Relaxed structures: WMoTe4

In a sheet of WMoTe4, every Mo atom was replaced by Ti, Sn or Re. Each began in the structure of WMoTe4, and the atoms and the in-plane lattice relaxed within its symmetry.

A sheet of WTiTe4, relaxed in PBEsol (VASP):
6
Lattice="3.4736 0 0 0 6.2606 0 0 0 16.5822" pbc="T T F"
Te 0 2.083 6.405
Te 1.737 5.213 6.532
Ti 1.737 1.138 8.291
W 0 4.087 8.291
Te 1.737 5.213 10.051
Te 0 2.083 10.178

A sheet of WSnTe4, relaxed in PBEsol (VASP):
6
Lattice="3.4814 0 0 0 7.2385 0 0 0 16.639" pbc="T T F"
Te 0 2.735 6.476
Te 1.741 5.846 6.541
Sn 1.741 1 8.32
W 0 4.749 8.32
Te 1.741 5.846 10.098
Te 0 2.735 10.163

A sheet of WReTe4, unstable to distortion according to a learned potential, relaxed in PBEsol (VASP):
6
Lattice="3.3577 0 0 0 6.1997 0 0 0 16.5989" pbc="T T F"
Te 1.679 5.152 6.276
Te 0 2.111 6.714
Re 1.679 0.653 8.299
W 0 4.444 8.299
Te 0 2.111 9.885
Te 1.679 5.152 10.323
